Crystal record: La2PTe (R3m)

The starting structure is a calculated one from the Alexandria database (agm005115286).

Method
The geometry is from r2SCAN (our DFT code, 500 eV cutoff) under symmetry constraints. Single-point runs followed with the hybrid HSE06 (our DFT code). Values from PBEsol (our DFT code) and the machine-learned potential PET-OMat-S follow a separate relaxation.

Computing times, on virtual CPUs of a shared AMD EPYC server
Method | k-points | One run
r2SCAN (our DFT code) | 10×10×10 | 72 s on 1 CPU
r2SCAN (GPAW) | 10×10×10 | not given
PBEsol (our DFT code) | 10×10×10 | 53 s on 1 CPU
r2SCAN+SOC (our DFT code) | 10×10×10 | 2.1 min on 2 CPUs
HSE06 (our DFT code) | 10×10×10 | 46 s on 12 CPUs
PET-OMat-S | n/a | under 1 s on 1 CPU
One run is the wall time to compute the 4-atom cell from scratch, at fixed geometry with those k-points, plus any analysis of its bands, orbitals and charges, which differs between methods.

The formation energy's elemental references include orthorhombic P. The Fermi velocity is from interpolated bands, which at times puts it 10 to 20% too low. HSE06 tends to make a metal's bands too wide and its moments too large, so a GGA is often nearer to measurement. The density of states is a broadened average over interpolated bands, and can be 20% or more from the value at the Fermi level itself.

Properties
Property | r2SCAN | HSE06 | PBEsol | PET-OMat-S
Formation energy (eV/atom) | −1.855 | n/a | −1.609 | −1.628
Volume per atom (Å³) | 31.09 | n/a | 29.68 | 30.85
Bulk modulus (GPa) | n/a | n/a | 68 | 59
Density of states at E_F (states/eV per atom) | 0.63 | 0.53 | 0.64 | n/a
Shear modulus (GPa) | n/a | n/a | 35 | 32
Debye temperature from elasticity (K) | n/a | n/a | 257 | 247
Highest phonon at Γ (cm⁻¹) | n/a | n/a | 256 | 247
Mean Fermi velocity (10⁵ m/s) | 3.1 | 3.8 | 3.1 | n/a

It has no band gap in r2SCAN, and the states at the Fermi level are mainly La d. It has none in HSE06 either.

Stability
At 0 K, PBEsol finds no imaginary vibration at the zone centre.

Structure
The crystal is trigonal (R3m). Its primitive cell in extended XYZ format, in Å:
4
Lattice="2.1585 3.7386 0 2.1585 -3.7386 0 -2.1585 -1.2462 -7.7065" pbc="T T T"
P 0 -2.492 -6.042
Te 2.158 -1.246 -2.236
La 0 0 -0.001
La 0 0 -4.435